Relaxed structures: CdZn3SeTe3

In CdZn3SeTe3, one Te atom in 12 (site 3 of 3) was replaced by I or Bi. All runs used one cell of 32 atoms, in which the atoms and the lattice relaxed.

CdZn3SeTe3 (R3m), relaxed in r2SCAN+rVV10:
{"group": "R3m", "cell": {"a": 4.305, "c": 42.127}, "sites": [["Cd", "3a", 0, 0, 0.1281], ["Se", "3a", 0, 0, 0.8162], ["Te", "3a", 0, 0, 0.0613], ["Te", "3a", 0, 0, 0.3113], ["Te", "3a", 0, 0, 0.5614], ["Zn", "3a", 0, 0, 0.3738], ["Zn", "3a", 0, 0, 0.6238], ["Zn", "3a", 0, 0, 0.8741]]}

I substituting for Te (site 3 of 3) in CdZn3SeTe3 (R3m), 1 in 12, relaxed in r2SCAN:
{"group": "R3m", "cell": {"a": 8.725, "c": 42.538}, "sites": [["Cd", "3a", 0, 0, 0.1291], ["Cd", "9b", 0.1668, 0.3336, 0.4622], ["I", "3a", 0, 0, 0.311], ["Se", "3a", 0, 0, 0.816], ["Se", "9b", 0.1668, 0.3335, 0.1493], ["Te", "3a", 0, 0, 0.0617], ["Te", "3a", 0, 0, 0.5609], ["Te", "9b", 0.0032, 0.5016, 0.3116], ["Te", "9b", 0.1669, 0.3338, 0.8941], ["Te", "9b", 0.1685, 0.337, 0.3947], ["Zn", "3a", 0, 0, 0.3803], ["Zn", "3a", 0, 0, 0.6225], ["Zn", "3a", 0, 0, 0.8734], ["Zn", "9b", 0.0241, 0.512, 0.622], ["Zn", "9b", 0.1674, 0.3347, 0.2068], ["Zn", "9b", 0.1682, 0.3365, 0.7078]]}

I substituting for Te (site 3 of 3) in CdZn3SeTe3 (R3m), 1 in 12, relaxed in PBEsol:
{"group": "R3m", "cell": {"a": 8.657, "c": 42.112}, "sites": [["Cd", "3a", 0, 0, 0.629], ["Cd", "9b", 0.1669, 0.3339, 0.962], ["I", "3a", 0, 0, 0.8111], ["Se", "3a", 0, 0, 0.3158], ["Se", "9b", 0.1669, 0.3338, 0.649], ["Te", "3a", 0, 0, 0.0609], ["Te", "3a", 0, 0, 0.5617], ["Te", "9b", 0.0033, 0.5016, 0.8117], ["Te", "9b", 0.1669, 0.3339, 0.394], ["Te", "9b", 0.1684, 0.3368, 0.8947], ["Zn", "3a", 0, 0, 0.1227], ["Zn", "3a", 0, 0, 0.3735], ["Zn", "3a", 0, 0, 0.8794], ["Zn", "9b", 0.0215, 0.5107, 0.1223], ["Zn", "9b", 0.1672, 0.3345, 0.7068], ["Zn", "9b", 0.168, 0.336, 0.2079]]}

I substituting for Te (site 3 of 3) in CdZn3SeTe3 (R3m), 1 in 12, relaxed in r2SCAN+rVV10:
{"group": "R3m", "cell": {"a": 8.677, "c": 42.252}, "sites": [["Cd", "3a", 0, 0, 0.3709], ["Cd", "9b", 0.0004, 0.5002, 0.3713], ["I", "3a", 0, 0, 0.1889], ["Se", "3a", 0, 0, 0.6841], ["Se", "9b", 0.0004, 0.5002, 0.6841], ["Te", "3a", 0, 0, 0.4383], ["Te", "3a", 0, 0, 0.9391], ["Te", "9b", 0.0005, 0.5003, 0.9393], ["Te", "9b", 0.0036, 0.5018, 0.4387], ["Te", "9b", 0.1682, 0.3365, 0.5217], ["Zn", "3a", 0, 0, 0.1202], ["Zn", "3a", 0, 0, 0.6266], ["Zn", "3a", 0, 0, 0.8773], ["Zn", "9b", 0.0013, 0.5006, 0.6265], ["Zn", "9b", 0.003, 0.5015, 0.1255], ["Zn", "9b", 0.1781, 0.3562, 0.2111]]}

Bi substituting for Te (site 3 of 3) in CdZn3SeTe3 (R3m), 1 in 12, spin-polarized, relaxed in r2SCAN:
{"group": "R3m", "cell": {"a": 8.64, "c": 42.703}, "sites": [["Bi", "3a", 0, 0, 0.3125], ["Cd", "3a", 0, 0, 0.128], ["Cd", "9b", 0.1668, 0.3336, 0.4616], ["Se", "3a", 0, 0, 0.816], ["Se", "9b", 0.1667, 0.3334, 0.1497], ["Te", "3a", 0, 0, 0.0614], ["Te", "3a", 0, 0, 0.5617], ["Te", "9b", 0.0017, 0.5008, 0.561], ["Te", "9b", 0.1667, 0.3335, 0.6449], ["Te", "9b", 0.1672, 0.3344, 0.3954], ["Zn", "3a", 0, 0, 0.3743], ["Zn", "3a", 0, 0, 0.6237], ["Zn", "3a", 0, 0, 0.873], ["Zn", "9b", 0.0008, 0.5004, 0.374], ["Zn", "9b", 0.0016, 0.5008, 0.6226], ["Zn", "9b", 0.1668, 0.3337, 0.2072]]}

Bi substituting for Te (site 3 of 3) in CdZn3SeTe3 (R3m), 1 in 12, spin-polarized, relaxed in PBEsol:
{"group": "R3m", "cell": {"a": 8.57, "c": 42.362}, "sites": [["Bi", "3a", 0, 0, 0.1874], ["Cd", "3a", 0, 0, 0.372], ["Cd", "9b", 0.0002, 0.5001, 0.3719], ["Se", "3a", 0, 0, 0.6842], ["Se", "9b", 0.0001, 0.5, 0.6837], ["Te", "3a", 0, 0, 0.4385], ["Te", "3a", 0, 0, 0.9383], ["Te", "9b", 0.0003, 0.5002, 0.1883], ["Te", "9b", 0.001, 0.5005, 0.4379], ["Te", "9b", 0.1676, 0.3352, 0.2723], ["Zn", "3a", 0, 0, 0.1255], ["Zn", "3a", 0, 0, 0.6271], ["Zn", "3a", 0, 0, 0.8762], ["Zn", "9b", 0.0003, 0.5002, 0.6262], ["Zn", "9b", 0.167, 0.3341, 0.4593], ["Zn", "9b", 0.1676, 0.3351, 0.2107]]}

Bi substituting for Te (site 3 of 3) in CdZn3SeTe3 (R3m), 1 in 12, spin-polarized, relaxed in r2SCAN+rVV10:
{"group": "R3m", "cell": {"a": 8.591, "c": 42.485}, "sites": [["Bi", "3a", 0, 0, 0.3125], ["Cd", "3a", 0, 0, 0.128], ["Cd", "9b", 0.1667, 0.3335, 0.4615], ["Se", "3a", 0, 0, 0.816], ["Se", "9b", 0, 0.5, 0.8164], ["Te", "3a", 0, 0, 0.0614], ["Te", "3a", 0, 0, 0.5617], ["Te", "9b", 0.0018, 0.5009, 0.561], ["Te", "9b", 0.1668, 0.3336, 0.645], ["Te", "9b", 0.1672, 0.3343, 0.3954], ["Zn", "3a", 0, 0, 0.3744], ["Zn", "3a", 0, 0, 0.6238], ["Zn", "3a", 0, 0, 0.873], ["Zn", "9b", 0.0008, 0.5004, 0.374], ["Zn", "9b", 0.0016, 0.5008, 0.6226], ["Zn", "9b", 0.1668, 0.3337, 0.2072]]}
